Relaxed structures: Sr2Au6Zn3

One point defect at a time was put into Sr2Au6Zn3: Zn vacancy; Sr vacancy; O interstitial. The perfect cell has 44 atoms. Its lattice was held, and the atoms relaxed.

Sr2Au6Zn3 (R-3c), relaxed in r2SCAN:
{"group": "R-3c", "cell": {"a": 8.461, "c": 21.779}, "sites": [["Au", "36f", 0.014, 0.3712, 0.8488], ["Sr", "12c", 0, 0, 0.092], ["Zn", "18e", 0, 0.186, 0.75]]}

Sr2Au6Zn3 (R-3c), relaxed in PBEsol:
{"group": "R-3c", "cell": {"a": 8.368, "c": 21.702}, "sites": [["Au", "36f", 0.014, 0.3704, 0.8493], ["Sr", "12c", 0, 0, 0.0918], ["Zn", "18e", 0, 0.1878, 0.75]]}

A neutral Zn vacancy in Sr2Au6Zn3 (R-3c), 44-atom cell, relaxed in r2SCAN:
{"group": "C2", "cell": {"a": 14.654, "b": 8.461, "c": 15.319, "beta": 108.59}, "sites": [["Au", "4c", 0.0215, 0.3187, 0.6008], ["Au", "4c", 0.0219, 0.8182, 0.1022], ["Au", "4c", 0.0535, 0.9845, 0.6454], ["Au", "4c", 0.0553, 0.4899, 0.1487], ["Au", "4c", 0.1108, 0.7951, 0.4022], ["Au", "4c", 0.1145, 0.2947, 0.8977], ["Au", "4c", 0.1352, 0.4554, 0.3514], ["Au", "4c", 0.1379, 0.952, 0.8528], ["Au", "4c", 0.1925, 0.2609, 0.1021], ["Au", "4c", 0.1939, 0.7624, 0.6006], ["Au", "4c", 0.2279, 0.9312, 0.1495], ["Au", "4c", 0.2282, 0.4333, 0.6474], ["Sr", "4c", 0.0776, 0.1249, 0.2379], ["Sr", "4c", 0.08, 0.6259, 0.7356], ["Sr", "4c", 0.1698, 0.1223, 0.5136], ["Sr", "4c", 0.1709, 0.6245, 0.013], ["Zn", "2a", 0, 0.3125, 0], ["Zn", "4c", 0.0923, 0.5378, 0.5], ["Zn", "4c", 0.0937, 0.031, 0.0004], ["Zn", "4c", 0.1557, 0.7195, 0.252], ["Zn", "4c", 0.1559, 0.2157, 0.7476], ["Zn", "4c", 0.2497, 0.9392, 0.749]]}

A neutral Zn vacancy in Sr2Au6Zn3 (R-3c), 44-atom cell, relaxed in PBEsol:
{"group": "C2", "cell": {"a": 14.494, "b": 8.368, "c": 15.253, "beta": 108.47}, "sites": [["Au", "4c", 0.0217, 0.3174, 0.6001], ["Au", "4c", 0.0219, 0.8175, 0.1015], ["Au", "4c", 0.0546, 0.9834, 0.6446], ["Au", "4c", 0.0558, 0.4888, 0.1496], ["Au", "4c", 0.1108, 0.7958, 0.403], ["Au", "4c", 0.1152, 0.2945, 0.8984], ["Au", "4c", 0.1344, 0.4557, 0.3512], ["Au", "4c", 0.137, 0.9526, 0.8516], ["Au", "4c", 0.1924, 0.2613, 0.1016], ["Au", "4c", 0.1931, 0.7639, 0.6], ["Au", "4c", 0.2275, 0.9313, 0.1505], ["Au", "4c", 0.2282, 0.4342, 0.6478], ["Sr", "4c", 0.0774, 0.1246, 0.2385], ["Sr", "4c", 0.0803, 0.6254, 0.7361], ["Sr", "4c", 0.1705, 0.1236, 0.5131], ["Sr", "4c", 0.1708, 0.6243, 0.0128], ["Zn", "2a", 0, 0.3138, 0], ["Zn", "4c", 0.0924, 0.5374, 0.5002], ["Zn", "4c", 0.0945, 0.0301, 0.0003], ["Zn", "4c", 0.1545, 0.7205, 0.2525], ["Zn", "4c", 0.1555, 0.216, 0.7476], ["Zn", "4c", 0.2499, 0.438, 0.2509]]}

A neutral Sr vacancy in Sr2Au6Zn3 (R-3c), 44-atom cell, relaxed in r2SCAN:
{"group": "R3", "cell": {"a": 8.461, "c": 43.558}, "sites": [["Au", "9b", 0.0013, 0.631, 0.075], ["Au", "9b", 0.0124, 0.3711, 0.8254], ["Au", "9b", 0.0152, 0.6433, 0.5757], ["Au", "9b", 0.0208, 0.3786, 0.3266], ["Au", "9b", 0.0371, 0.6888, 0.0084], ["Au", "9b", 0.0386, 0.3474, 0.258], ["Au", "9b", 0.0389, 0.3542, 0.7579], ["Au", "9b", 0.0405, 0.6892, 0.5074], ["Sr", "3a", 0, 0, 0.046], ["Sr", "3a", 0, 0, 0.2041], ["Sr", "3a", 0, 0, 0.2971], ["Sr", "3a", 0, 0, 0.4523], ["Sr", "3a", 0, 0, 0.5455], ["Sr", "3a", 0, 0, 0.7921], ["Sr", "3a", 0, 0, 0.9551], ["Zn", "9b", 0.0004, 0.811, 0.1246], ["Zn", "9b", 0.0008, 0.1889, 0.375], ["Zn", "9b", 0.1463, 0.4796, 0.5417], ["Zn", "9b", 0.1473, 0.6679, 0.2921]]}

A neutral Sr vacancy in Sr2Au6Zn3 (R-3c), 44-atom cell, relaxed in PBEsol:
{"group": "R3", "cell": {"a": 8.368, "c": 43.404}, "sites": [["Au", "9b", 0.0011, 0.6323, 0.0746], ["Au", "9b", 0.0126, 0.3701, 0.8252], ["Au", "9b", 0.0149, 0.6442, 0.5755], ["Au", "9b", 0.0199, 0.3764, 0.3263], ["Au", "9b", 0.0356, 0.6875, 0.0086], ["Au", "9b", 0.0374, 0.3473, 0.2583], ["Au", "9b", 0.0376, 0.3536, 0.7581], ["Au", "9b", 0.0391, 0.6886, 0.5077], ["Sr", "3a", 0, 0, 0.0459], ["Sr", "3a", 0, 0, 0.2041], ["Sr", "3a", 0, 0, 0.2969], ["Sr", "3a", 0, 0, 0.4525], ["Sr", "3a", 0, 0, 0.5455], ["Sr", "3a", 0, 0, 0.7923], ["Sr", "3a", 0, 0, 0.9551], ["Zn", "9b", 0, 0.1887, 0.8751], ["Zn", "9b", 0.0001, 0.8093, 0.1246], ["Zn", "9b", 0.0002, 0.1896, 0.3751], ["Zn", "9b", 0.1456, 0.6675, 0.2921]]}

A neutral O interstitial in Sr2Au6Zn3 (R-3c), 44-atom cell, relaxed in r2SCAN:
{"group": "C2", "cell": {"a": 14.654, "b": 8.461, "c": 15.319, "beta": 108.59}, "sites": [["Au", "4c", 0.0231, 0.4326, 0.101], ["Au", "4c", 0.0248, 0.914, 0.6093], ["Au", "4c", 0.057, 0.7593, 0.1469], ["Au", "4c", 0.0577, 0.269, 0.6632], ["Au", "4c", 0.1137, 0.9508, 0.8987], ["Au", "4c", 0.1143, 0.4583, 0.3969], ["Au", "4c", 0.1369, 0.2988, 0.8552], ["Au", "4c", 0.1385, 0.7968, 0.3518], ["Au", "4c", 0.1932, 0.9878, 0.1008], ["Au", "4c", 0.1947, 0.4897, 0.6018], ["Au", "4c", 0.2278, 0.819, 0.6468], ["Au", "4c", 0.2278, 0.3172, 0.1477], ["O", "2b", 0, 0.1947, 0.5], ["Sr", "4c", 0.0798, 0.6251, 0.7402], ["Sr", "4c", 0.0801, 0.1236, 0.2338], ["Sr", "4c", 0.1611, 0.1252, 0.5116], ["Sr", "4c", 0.1717, 0.6232, 0.0128], ["Zn", "2a", 0, 0.9393, 0], ["Zn", "2b", 0, 0.4315, 0.5], ["Zn", "4c", 0.093, 0.7126, 0.4998], ["Zn", "4c", 0.0936, 0.2179, 0.9999], ["Zn", "4c", 0.1564, 0.0292, 0.7515], ["Zn", "4c", 0.158, 0.5318, 0.2489], ["Zn", "4c", 0.2498, 0.3111, 0.751]]}

A neutral O interstitial in Sr2Au6Zn3 (R-3c), 44-atom cell, relaxed in PBEsol:
{"group": "C2", "cell": {"a": 14.494, "b": 8.368, "c": 15.253, "beta": 108.47}, "sites": [["Au", "4c", 0.0228, 0.4332, 0.1004], ["Au", "4c", 0.0248, 0.9169, 0.6079], ["Au", "4c", 0.0571, 0.7606, 0.1478], ["Au", "4c", 0.0576, 0.2688, 0.6612], ["Au", "4c", 0.1145, 0.9516, 0.8994], ["Au", "4c", 0.1149, 0.4579, 0.3979], ["Au", "4c", 0.1359, 0.2979, 0.8534], ["Au", "4c", 0.1372, 0.7965, 0.3509], ["Au", "4c", 0.1931, 0.9873, 0.1001], ["Au", "4c", 0.1938, 0.4882, 0.601], ["Au", "4c", 0.2274, 0.3171, 0.1484], ["Au", "4c", 0.2277, 0.8179, 0.6481], ["O", "2b", 0, 0.1868, 0.5], ["Sr", "4c", 0.0798, 0.6257, 0.74], ["Sr", "4c", 0.0799, 0.1238, 0.2342], ["Sr", "4c", 0.163, 0.1245, 0.5112], ["Sr", "4c", 0.1714, 0.6236, 0.0125], ["Zn", "2a", 0, 0.938, 0], ["Zn", "2b", 0, 0.4303, 0.5], ["Zn", "4c", 0.0936, 0.7145, 0.4999], ["Zn", "4c", 0.0943, 0.2189, 0.9997], ["Zn", "4c", 0.1561, 0.0293, 0.7515], ["Zn", "4c", 0.1568, 0.5311, 0.2492], ["Zn", "4c", 0.25, 0.3129, 0.7508]]}
